Relaxed structures: In2PAs

Biaxial strain was applied to In2PAs in the (0001) plane. Positive strain is tensile. Indices refer to the conventional cell of the ordered crystal (R3m). On the cubic axes of the simpler crystal in which P and As aren't told apart, (0001) is of the type {111}. The atoms and the rest of the lattice relaxed, so that the only stress is the imposed one.

In2PAs (R3m), relaxed in PBEsol (VASP):
{"group": "R3m", "cell": {"a": 4.232, "c": 82.929}, "sites": [["As", "3a", 0, 0, 0.4995], ["As", "3a", 0, 0, 0.6257], ["As", "3a", 0, 0, 0.7495], ["As", "3a", 0, 0, 0.8757], ["In", "3a", 0, 0, 0.0313], ["In", "3a", 0, 0, 0.1551], ["In", "3a", 0, 0, 0.2812], ["In", "3a", 0, 0, 0.4051], ["In", "3a", 0, 0, 0.5312], ["In", "3a", 0, 0, 0.6574], ["In", "3a", 0, 0, 0.7813], ["In", "3a", 0, 0, 0.9074], ["P", "3a", 0, 0, 0.0005], ["P", "3a", 0, 0, 0.1243], ["P", "3a", 0, 0, 0.2505], ["P", "3a", 0, 0, 0.3743]]}

In2PAs (R3m), -3% biaxial strain in the (0001) plane, relaxed in PBEsol (VASP):
{"group": "R3m", "cell": {"a": 4.105, "c": 84.522}, "sites": [["As", "3a", 0, 0, 0.1239], ["As", "3a", 0, 0, 0.2501], ["As", "3a", 0, 0, 0.3739], ["As", "3a", 0, 0, 0.5001], ["In", "3a", 0, 0, 0.0929], ["In", "3a", 0, 0, 0.2191], ["In", "3a", 0, 0, 0.3429], ["In", "3a", 0, 0, 0.4691], ["In", "3a", 0, 0, 0.5953], ["In", "3a", 0, 0, 0.7191], ["In", "3a", 0, 0, 0.8453], ["In", "3a", 0, 0, 0.9691], ["P", "3a", 0, 0, 0.6253], ["P", "3a", 0, 0, 0.7492], ["P", "3a", 0, 0, 0.8754], ["P", "3a", 0, 0, 0.9992]]}

In2PAs (R3m), -1.5% biaxial strain in the (0001) plane, relaxed in PBEsol (VASP):
{"group": "R3m", "cell": {"a": 4.168, "c": 83.704}, "sites": [["As", "3a", 0, 0, 0.4997], ["As", "3a", 0, 0, 0.6259], ["As", "3a", 0, 0, 0.7497], ["As", "3a", 0, 0, 0.8759], ["In", "3a", 0, 0, 0.0311], ["In", "3a", 0, 0, 0.1549], ["In", "3a", 0, 0, 0.2811], ["In", "3a", 0, 0, 0.4049], ["In", "3a", 0, 0, 0.5311], ["In", "3a", 0, 0, 0.6573], ["In", "3a", 0, 0, 0.7811], ["In", "3a", 0, 0, 0.9073], ["P", "3a", 0, 0, 0.0006], ["P", "3a", 0, 0, 0.1245], ["P", "3a", 0, 0, 0.2507], ["P", "3a", 0, 0, 0.3745]]}

In2PAs (R3m), +1.5% biaxial strain in the (0001) plane, relaxed in PBEsol (VASP):
{"group": "R3m", "cell": {"a": 4.295, "c": 82.184}, "sites": [["As", "3a", 0, 0, 0.4994], ["As", "3a", 0, 0, 0.6255], ["As", "3a", 0, 0, 0.7493], ["As", "3a", 0, 0, 0.8755], ["In", "3a", 0, 0, 0.0314], ["In", "3a", 0, 0, 0.1552], ["In", "3a", 0, 0, 0.2814], ["In", "3a", 0, 0, 0.4052], ["In", "3a", 0, 0, 0.5314], ["In", "3a", 0, 0, 0.6576], ["In", "3a", 0, 0, 0.7814], ["In", "3a", 0, 0, 0.9076], ["P", "3a", 0, 0, 0.0003], ["P", "3a", 0, 0, 0.1242], ["P", "3a", 0, 0, 0.2503], ["P", "3a", 0, 0, 0.3742]]}

In2PAs (R3m), +3% biaxial strain in the (0001) plane, relaxed in PBEsol (VASP):
{"group": "R3m", "cell": {"a": 4.358, "c": 81.483}, "sites": [["As", "3a", 0, 0, 0.1247], ["As", "3a", 0, 0, 0.2508], ["As", "3a", 0, 0, 0.3747], ["As", "3a", 0, 0, 0.5008], ["In", "3a", 0, 0, 0.0923], ["In", "3a", 0, 0, 0.2184], ["In", "3a", 0, 0, 0.3423], ["In", "3a", 0, 0, 0.4684], ["In", "3a", 0, 0, 0.5946], ["In", "3a", 0, 0, 0.7184], ["In", "3a", 0, 0, 0.8446], ["In", "3a", 0, 0, 0.9684], ["P", "3a", 0, 0, 0.6259], ["P", "3a", 0, 0, 0.7498], ["P", "3a", 0, 0, 0.8759], ["P", "3a", 0, 0, 0.9998]]}

In2PAs (R3m), +3% biaxial strain in the (0001) plane, other dimensions held, relaxed in PBEsol (VASP):
{"group": "R3m", "cell": {"a": 4.358, "c": 82.929}, "sites": [["As", "3a", 0, 0, 0.1246], ["As", "3a", 0, 0, 0.2507], ["As", "3a", 0, 0, 0.3746], ["As", "3a", 0, 0, 0.5007], ["In", "3a", 0, 0, 0.0924], ["In", "3a", 0, 0, 0.2186], ["In", "3a", 0, 0, 0.3424], ["In", "3a", 0, 0, 0.4686], ["In", "3a", 0, 0, 0.5947], ["In", "3a", 0, 0, 0.7186], ["In", "3a", 0, 0, 0.8447], ["In", "3a", 0, 0, 0.9686], ["P", "3a", 0, 0, 0.6258], ["P", "3a", 0, 0, 0.7496], ["P", "3a", 0, 0, 0.8758], ["P", "3a", 0, 0, 0.9997]]}
